Relaxed structures: Hf2Ti6C5

One point defect at a time was put into Hf2Ti6C5: C vacancy (site 1 of 4); Hf vacancy (3-fold site). The perfect cell has 26 atoms. Its lattice was held, and the atoms relaxed.

Hf2Ti6C5 (Cm), relaxed in r2SCAN:
{"group": "Cm", "cell": {"a": 10.782, "b": 6.207, "c": 6.175, "beta": 124.61}, "sites": [["C", "2a", 0.0067, 0.5, 0.5011], ["C", "2a", 0.4939, 0.5, 0.9907], ["C", "2a", 0.496, 0.5, 0.4975], ["C", "4b", 0.2496, 0.2576, 0.0009], ["Hf", "2a", 0.2489, 0, 0.7509], ["Hf", "2a", 0.2496, 0, 0.2488], ["Ti", "2a", 0.2502, 0.5, 0.765], ["Ti", "2a", 0.2566, 0.5, 0.2457], ["Ti", "4b", 0.0104, 0.2423, 0.7518], ["Ti", "4b", 0.4891, 0.2603, 0.2474]]}

Hf2Ti6C5 (Cm), relaxed in PBEsol:
{"group": "Cm", "cell": {"a": 10.698, "b": 6.16, "c": 6.125, "beta": 124.57}, "sites": [["C", "2a", 0.0067, 0.5, 0.5016], ["C", "2a", 0.4938, 0.5, 0.9907], ["C", "2a", 0.4961, 0.5, 0.4975], ["C", "4b", 0.2495, 0.2578, 0.0009], ["Hf", "2a", 0.2496, 0, 0.2493], ["Hf", "2a", 0.2497, 0, 0.7506], ["Ti", "2a", 0.2502, 0.5, 0.7639], ["Ti", "2a", 0.2562, 0.5, 0.2465], ["Ti", "4b", 0.0104, 0.2425, 0.7519], ["Ti", "4b", 0.489, 0.26, 0.2471]]}

A neutral C vacancy (site 1 of 4) in Hf2Ti6C5 (Cm), 26-atom cell, relaxed in r2SCAN:
25
Lattice="0 -6.2069 0 -5.3911 -3.1034 -0.0263 1.6731 -3.1034 -10.1553" pbc="T T T"
C -3.671 -6.222 -10.133
Hf -1.881 -9.302 -8.905
Ti 0.758 -7.822 -8.855
Ti -1.888 -6.143 -8.929
Ti 0.694 -4.616 -8.912
C -0.155 -6.232 -7.661
C -0.052 -3.116 -7.609
Hf -3.67 -9.322 -6.367
Ti -0.863 -7.828 -6.356
Ti -0.86 -4.597 -6.35
Ti -3.761 -6.22 -6.343
C -4.547 -7.72 -5.108
C -4.548 -4.708 -5.108
C -1.823 -3.111 -5.044
Ti 0.005 -3.109 -3.89
Ti -2.859 -7.809 -3.828
Hf -0.037 -6.213 -3.814
Ti -2.854 -4.608 -3.82
C -3.699 -6.197 -2.549
C -3.599 -3.097 -2.543
Ti -4.411 -7.813 -1.263
Hf -1.813 -6.199 -1.268
Ti -4.473 -4.593 -1.327
Ti -1.88 -3.048 -1.306
C -2.684 -1.607 -0.015

A neutral C vacancy (site 1 of 4) in Hf2Ti6C5 (Cm), 26-atom cell, relaxed in PBEsol:
25
Lattice="0 -6.1604 0 -5.3487 -3.0802 -0.0285 1.6554 -3.0802 -10.0775" pbc="T T T"
C -3.645 -6.176 -10.057
Ti -1.878 -6.096 -8.86
Hf -1.878 -9.224 -8.841
Ti 0.749 -7.762 -8.787
Ti 0.684 -4.582 -8.842
C -0.158 -6.184 -7.605
C -0.055 -3.09 -7.553
Hf -3.64 -9.252 -6.325
Ti -0.859 -7.768 -6.305
Ti -3.726 -6.175 -6.3
Ti -0.857 -4.563 -6.301
C -4.514 -7.662 -5.071
C -4.513 -4.674 -5.072
C -1.81 -3.086 -5.005
Ti 0 -3.088 -3.855
Ti -2.838 -7.751 -3.801
Hf -0.048 -6.169 -3.784
Ti -2.832 -4.576 -3.795
C -3.67 -6.153 -2.532
C -3.572 -3.078 -2.523
Ti -4.377 -7.756 -1.256
Hf -1.798 -6.151 -1.26
Ti -4.439 -4.56 -1.32
Ti -1.86 -3.03 -1.296
C -2.663 -1.594 -0.016

A neutral Hf vacancy (3-fold site) in Hf2Ti6C5 (Cm), 26-atom cell, relaxed in r2SCAN:
25
Lattice="0 -6.2069 0 -5.3911 -3.1034 -0.0263 1.6731 -3.1034 -10.1553" pbc="T T T"
C -3.691 -6.207 -10.102
Ti -1.855 -6.207 -8.992
Ti 0.599 -7.852 -8.881
Ti 0.599 -4.561 -8.881
C -0.141 -6.207 -7.676
C -0.051 -3.103 -7.559
Hf -3.639 -9.31 -6.412
Ti -0.851 -7.825 -6.344
Ti -3.72 -6.207 -6.326
Ti -0.851 -4.588 -6.344
C -4.534 -7.729 -5.113
C -4.534 -4.685 -5.113
C -1.813 -3.103 -5.07
Ti 0.011 -3.103 -3.883
Ti -2.847 -7.807 -3.843
Hf -0.042 -6.207 -3.813
Ti -2.847 -4.606 -3.843
C -3.689 -6.207 -2.533
C -3.6 -3.103 -2.547
Ti -4.39 -7.819 -1.26
Ti -4.39 -4.595 -1.26
Ti -1.886 -3.103 -1.294
Hf -1.853 -6.207 -1.213
C -2.672 -4.552 -0.056
C -2.672 -1.655 -0.056

A neutral Hf vacancy (3-fold site) in Hf2Ti6C5 (Cm), 26-atom cell, relaxed in PBEsol:
25
Lattice="0 -6.1604 0 -5.3487 -3.0802 -0.0285 1.6554 -3.0802 -10.0775" pbc="T T T"
C -3.662 -6.16 -10.031
Ti -1.844 -6.16 -8.921
Ti 0.6 -7.788 -8.816
Ti 0.6 -4.533 -8.816
C -0.147 -6.16 -7.614
C -0.058 -3.08 -7.511
Hf -3.609 -9.241 -6.371
Ti -0.848 -7.765 -6.297
Ti -3.693 -6.16 -6.276
Ti -0.848 -4.555 -6.297
C -4.502 -7.67 -5.078
C -4.502 -4.651 -5.078
C -1.801 -3.08 -5.029
Ti -2.828 -7.749 -3.814
Hf -0.054 -6.16 -3.785
Ti -2.828 -4.571 -3.814
Ti 0.006 -3.08 -3.848
C -3.658 -6.16 -2.522
C -3.576 -3.08 -2.53
Ti -4.356 -7.759 -1.25
Ti -4.356 -4.562 -1.25
Ti -1.87 -3.08 -1.292
Hf -1.833 -6.16 -1.208
C -2.653 -4.525 -0.047
C -2.653 -1.636 -0.047
